Relaxed structures: GeSe

One point defect at a time was put into GeSe: Se-on-Ge antisite; Se vacancy; Cu interstitial. The perfect cell has 32 atoms. Its lattice was held, and the atoms relaxed.

A neutral Se-on-Ge antisite in GeSe (R3m), 32-atom cell, relaxed in PBEsol (GPAW):
{"group": "R3m", "cell": {"a": 15.667, "c": 9.846}, "sites": [["Ge", "9b", 0.002, 0.501, 0.9979], ["Ge", "9b", 0.0832, 0.1663, 0.6664], ["Ge", "9b", 0.167, 0.0835, 0.3334], ["Ge", "18c", 0.0009, 0.2516, 0.0016], ["Se", "3a", 0, 0, 0.4772], ["Se", "3a", 0, 0, 0.9949], ["Se", "9b", 0.0002, 0.5001, 0.4782], ["Se", "9b", 0.0889, 0.1778, 0.1552], ["Se", "9b", 0.1663, 0.0831, 0.8104], ["Se", "18c", 0.0015, 0.2505, 0.4763]]}

A neutral Se vacancy in GeSe (R3m), 32-atom cell, relaxed in PBEsol (GPAW):
31
Lattice="0 9.0451 -3.2821 7.8333 4.5225 3.2821 7.8333 -4.5225 -3.2821" pbc="T T T"
Se 7.82 0.051 -4.876
Ge 7.82 2.226 -3.507
Ge 6.285 5.709 -3.191
Ge 9.356 5.709 -3.191
Se 1.965 7.871 -1.678
Se 5.919 7.85 -1.656
Se 9.721 7.85 -1.656
Se 13.676 7.871 -1.678
Se 7.82 -2.198 -1.637
Se 5.848 1.139 -1.635
Se 9.793 1.139 -1.635
Se 1.941 1.164 -1.613
Se 13.7 1.164 -1.613
Se 3.92 4.497 -1.638
Se 11.72 4.497 -1.638
Se 7.82 11.31 -1.578
Ge 7.82 6.377 -0.708
Ge 3.848 0.017 -0.238
Ge 11.793 0.017 -0.238
Ge 7.82 0.104 -0.202
Ge 3.902 6.788 -0.229
Ge 11.739 6.788 -0.229
Ge 2.053 3.441 -0.149
Ge 5.746 3.363 -0.064
Ge 9.895 3.363 -0.064
Ge 13.587 3.441 -0.149
Ge 5.945 10.274 -0.057
Ge 9.696 10.274 -0.057
Se 4.021 2.311 1.536
Se 11.62 2.311 1.536
Ge 7.82 4.598 3.088

A neutral Cu interstitial in GeSe (R3m), 32-atom cell, relaxed in PBEsol (GPAW):
{"group": "R3m", "cell": {"a": 15.667, "c": 9.846}, "sites": [["Cu", "3a", 0, 0, 0.7322], ["Ge", "3a", 0, 0, 0.0123], ["Ge", "9b", 0.0922, 0.1844, 0.6541], ["Ge", "9b", 0.1668, 0.3335, 0.3288], ["Ge", "9b", 0.1671, 0.0836, 0.3336], ["Ge", "18c", 0.0004, 0.2476, 0.9953], ["Se", "3a", 0, 0, 0.4764], ["Se", "9b", 0.0837, 0.1674, 0.15], ["Se", "9b", 0.1684, 0.3367, 0.818], ["Se", "9b", 0.1734, 0.0867, 0.8202], ["Se", "18c", 0.0835, 0.4164, 0.1494]]}
